Tetragonal Sc8Co3Au3Cu2 from first principles

Sc8Co3Au3Cu2 was modelled from Sc4Rh3Cu (P4/mmm) by replacing Rh by Au, then replacing 50% of the Au by Co in an ordered pattern.

VASP relaxed the cell in PBEsol, with PBE PAW potentials (Sc_sv, Co, Cu, Au), a 500 eV cutoff, Gaussian smearing of 0.1 eV. That geometry also served for r2SCAN (VASP). A copy was also relaxed with the machine-learned potential PET-OMat-S.

Computing times, on virtual CPUs of a shared Intel Xeon server
Method | k-points | One run
PBEsol (VASP) | 6×6×6 | 84 s on 16 CPUs
r2SCAN (VASP) | 6×6×6 | 7.2 min on 12 CPUs
PET-OMat-S | n/a | under 1 s on 1 CPU
One run is the wall time to compute the 16-atom cell from scratch, at fixed geometry with those k-points, plus any analysis of its bands, orbitals and charges, which differs between methods.

The properties listed below are for a state with no moment on Co. The density of states is a broadened average over interpolated bands, and can be 20% or more from the value at the Fermi level itself. A review of the runs doubts the formation energy from r2SCAN (VASP), as a missing or small moment may come from starting with too little spin, or none.

The crystal is tetragonal (I4/mmm). Its primitive cell in extended XYZ format, in Å:
16
Lattice="3.2392 -3.2392 0 3.2392 3.2392 0 -3.2392 0 12.8126" pbc="T T T"
Sc 0 0 1.597
Sc 3.239 0 1.597
Sc 0 0 11.216
Sc 3.239 0 11.216
Sc 0 0 4.8
Sc 3.239 0 4.8
Sc 0 0 8.013
Sc 3.239 0 8.013
Cu 1.62 1.62 6.481
Cu 1.62 -1.62 6.332
Co 1.62 1.62 0
Co 1.62 -1.62 3.218
Co 1.62 1.62 9.594
Au 1.62 -1.62 0
Au 1.62 1.62 3.167
Au 1.62 -1.62 9.646

Method | Formation energy (eV/atom) | Volume per atom (Å³) | Bulk modulus (GPa) | Density of states within 0.4 eV of E_F (states/eV per atom)
PBEsol | −0.463 | 16.80 | n/a | 0.74
PET-OMat-S | −0.466 | 17.55 | 99 | n/a
r2SCAN | n/a | n/a | n/a | 0.66

It has no band gap in PBEsol, and the states at the Fermi level are mainly Sc d and Co d.

At 0 K, PET-OMat-S finds no imaginary vibration in a supercell of 64 atoms. Its PBEsol energy of mixing from Sc4Au3Cu and Sc4Co3Cu in the P4/mmm structure is +49 meV/atom.